Computed properties of Mo2Co3Pt2Ni (I-4m2)

This crystal was modelled from Fe2Co3Pt2Ni (I-4m2; itself made from CoFe by substitution) by replacing Fe by Mo.

How was it computed?
PBEsol: plane-wave DFT, gave the structure
HSE06: hybrid DFT, at the PBEsol geometry
PET-OMat-S: machine-learned potential, relaxed for itself
r2SCAN: meta-GGA DFT, relaxed for itself

Computing times, on virtual CPUs of a shared AMD EPYC server
Method | k-points | One run
PBEsol | 10×10×10 | 3.3 min on 1 CPU
r2SCAN | 10×10×10 | 3.5 min on 1 CPU
HSE06 | 8×8×8 | 3.2 min on 16 CPUs
HSE12 | 8×8×8 | 2.2 min on 16 CPUs
PET-OMat-S | n/a | under 1 s on 1 CPU
PBEsol+DMFT (w2dynamics) | 10×10×10 | not given
One run is the wall time to compute the 8-atom cell from scratch, at fixed geometry with those k-points, plus any analysis of its bands, orbitals and charges, which differs between methods. DMFT's k-points and times are for primitive cells, which can have fewer atoms, and one run covers its bands and all the iterations of its loop.

HSE06 tends to make a metal's bands too wide and its moments too large, so a GGA is often nearer to measurement. The density of states is a broadened average over interpolated bands, and can be 20% or more from the value at the Fermi level itself. The spins were started parallel, and another order may lie lower.

Where are the atoms?
Tetragonal, I-4m2 (No. 119), with a = 3.754 Å, c = 14.225 Å
Mo 4e (0, 0, 0.3731)
Co 2c (0, 1/2, 1/4), 4f (1/2, 0, 0.0005)
Ni 2d (1/2, 0, 1/4)
Pt 4e (0, 0, 0.1216)

What does the calculation predict?
Formation energy (eV/atom): PBEsol gives −0.114, PET-OMat-S gives −0.093
Spin moment per atom (μB): PBEsol gives 0.04, HSE06 gives 0.60, r2SCAN gives 0.54
Volume per atom (Å³): PBEsol gives 12.53, PET-OMat-S gives 12.97
Bulk modulus (GPa): PET-OMat-S gives 231
Density of states at E_F (states/eV per atom): PBEsol gives 0.93, HSE06 gives 0.48, r2SCAN gives 0.78

It has no band gap in PBEsol, and the states at the Fermi level are mainly Co d and Mo d. It has none in HSE06 or HSE12 either. Dynamical mean-field theory (PBEsol+DMFT in w2dynamics; U = 7.3 eV and J = 0.88 eV on Co d; U = 3.2 eV and J = 0.53 eV on Mo d; U = 8.5 eV and J = 0.93 eV on Ni d) describes the paramagnet at 600 K. Such results depend on U and J. The paramagnet is a Fermi liquid. It has a mass enhancement of 1.4 and no large unscreened d moment.

What is known of its stability?
At 0 K, PET-OMat-S finds no imaginary vibration in a supercell of 32 atoms.